Relaxed structures: TaC

The crystal structure of TaC was changed from rocksalt to wurtzite or NiAs type. The composition was held, and the atoms and the lattice relaxed within each structure's symmetry.

TaC (P63/mmc), started as wurtzite, relaxed in r2SCAN (VASP):
{"group": "P6_3/mmc", "cell": {"a": 3.706, "c": 4.401}, "sites": [["C", "2c", "1/3", "2/3", 0.25], ["Ta", "2d", "1/3", "2/3", 0.75]]}

TaC (P63/mmc), started as NiAs type, relaxed in r2SCAN (VASP):
{"group": "P6_3/mmc", "cell": {"a": 3.136, "c": 5.516}, "sites": [["C", "2c", "1/3", "2/3", 0.25], ["Ta", "2a", 0, 0, 0]]}

TaC (P63/mmc), started as NiAs type, relaxed in LAK (VASP):
{"group": "P6_3/mmc", "cell": {"a": 3.154, "c": 5.554}, "sites": [["C", "2c", "1/3", "2/3", 0.25], ["Ta", "2a", 0, 0, 0]]}
